Relaxed structures: Zr4Ti3N7

One point defect at a time was put into Zr4Ti3N7: Zr-on-Ti antisite (site 1 of 2); Ti vacancy (site 2 of 2). The perfect cell has 28 atoms. Its lattice was held, and the atoms relaxed.

A neutral Zr-on-Ti antisite (site 1 of 2) in Zr4Ti3N7 (P-1), 28-atom cell, relaxed in r2SCAN:
{"group": "P-1", "cell": {"a": 6.277, "b": 7.057, "c": 8.311, "alpha": 104.83, "beta": 112.14, "gamma": 102.86}, "sites": [["N", "2i", 0.0448, 0.3001, 0.9396], ["N", "2i", 0.1162, 0.8537, 0.7933], ["N", "2i", 0.1851, 0.4334, 0.6533], ["N", "2i", 0.2496, 0.999, 0.4995], ["N", "2i", 0.3149, 0.5663, 0.3459], ["N", "2i", 0.3962, 0.147, 0.2069], ["N", "2i", 0.4562, 0.7056, 0.0594], ["Ti", "1d", 0.5, 0, 0], ["Ti", "2i", 0.0767, 0.5712, 0.8618], ["Ti", "2i", 0.4292, 0.426, 0.1385], ["Zr", "1a", 0, 0, 0], ["Zr", "2i", 0.1502, 0.1499, 0.7223], ["Zr", "2i", 0.2157, 0.7123, 0.5754], ["Zr", "2i", 0.2857, 0.2887, 0.427], ["Zr", "2i", 0.3532, 0.8507, 0.2774]]}

A neutral Zr-on-Ti antisite (site 1 of 2) in Zr4Ti3N7 (P-1), 28-atom cell, relaxed in PBEsol:
{"group": "P-1", "cell": {"a": 6.228, "b": 7.006, "c": 8.254, "alpha": 104.83, "beta": 112.12, "gamma": 102.85}, "sites": [["N", "2i", 0.0454, 0.301, 0.9402], ["N", "2i", 0.1167, 0.853, 0.7936], ["N", "2i", 0.1859, 0.4337, 0.6542], ["N", "2i", 0.2496, 0.9992, 0.4995], ["N", "2i", 0.3146, 0.5659, 0.3451], ["N", "2i", 0.3968, 0.1477, 0.2065], ["N", "2i", 0.4559, 0.7054, 0.0587], ["Ti", "1d", 0.5, 0, 0], ["Ti", "2i", 0.0761, 0.5713, 0.8612], ["Ti", "2i", 0.4291, 0.4268, 0.139], ["Zr", "1a", 0, 0, 0], ["Zr", "2i", 0.1498, 0.1487, 0.7223], ["Zr", "2i", 0.2149, 0.712, 0.5739], ["Zr", "2i", 0.2857, 0.2884, 0.4272], ["Zr", "2i", 0.3532, 0.8515, 0.2774]]}

A neutral Ti vacancy (site 2 of 2) in Zr4Ti3N7 (P-1), 28-atom cell, relaxed in r2SCAN:
27
Lattice="-0.0006 -6.2772 0.0026 -6.8802 -1.5699 0.0006 2.8971 3.1418 -7.1337" pbc="T T T"
Ti 2.779 1.588 -7.118
N 0.692 -1.495 -6.651
N 0.706 1.5 -6.663
Ti -1.403 -1.574 -6.194
Ti -1.386 1.581 -6.188
N -3.606 -4.732 -5.708
N -3.607 -1.541 -5.714
Zr 1.028 -3.138 -5.249
Zr 1.064 0.009 -5.061
N -1.099 -3.134 -4.638
N -1.095 -0.003 -4.635
Zr -3.255 -3.141 -4.215
Zr -3.229 0.004 -4.097
N -5.429 -6.251 -3.537
N -5.425 -3.16 -3.543
Zr -0.773 -4.732 -2.958
Zr -0.761 -1.545 -2.955
N -2.91 -4.624 -2.577
N -2.888 -1.658 -2.598
Zr -4.991 -4.72 -1.949
Zr -4.935 -1.544 -1.916
N -0.27 -0.005 -1.466
N -0.386 -3.138 -1.434
Ti -2.494 -3.148 -0.954
N -4.81 -6.272 -0.382
N -4.668 -3.14 -0.418
Ti -0.119 -4.727 -0.017

A neutral Ti vacancy (site 2 of 2) in Zr4Ti3N7 (P-1), 28-atom cell, relaxed in PBEsol:
27
Lattice="-0.0005 -6.2283 0.0026 -6.8306 -1.5576 0.0008 2.8763 3.1173 -7.086" pbc="T T T"
Ti 2.772 1.578 -7.075
N 0.684 -1.491 -6.619
N 0.7 1.495 -6.63
Ti -1.393 -1.562 -6.142
Ti -1.384 1.572 -6.14
N -3.571 -4.693 -5.677
N -3.575 -1.531 -5.681
Zr 1.031 -3.114 -5.201
Zr 1.063 0.008 -5.036
N -1.091 -3.109 -4.612
N -1.085 -0.002 -4.612
Zr -3.234 -3.117 -4.176
Zr -3.21 0.003 -4.064
N -5.391 -6.203 -3.514
N -5.385 -3.133 -3.518
Zr -0.762 -4.694 -2.948
Zr -0.751 -1.536 -2.947
N -2.864 -1.64 -2.564
N -2.888 -4.593 -2.545
Zr -4.965 -4.683 -1.935
Zr -4.912 -1.534 -1.913
N -0.388 -3.115 -1.418
N -0.282 -0.003 -1.448
Ti -2.482 -3.121 -0.957
N -4.769 -6.224 -0.375
N -4.639 -3.114 -0.408
Ti -0.113 -4.69 -0.014
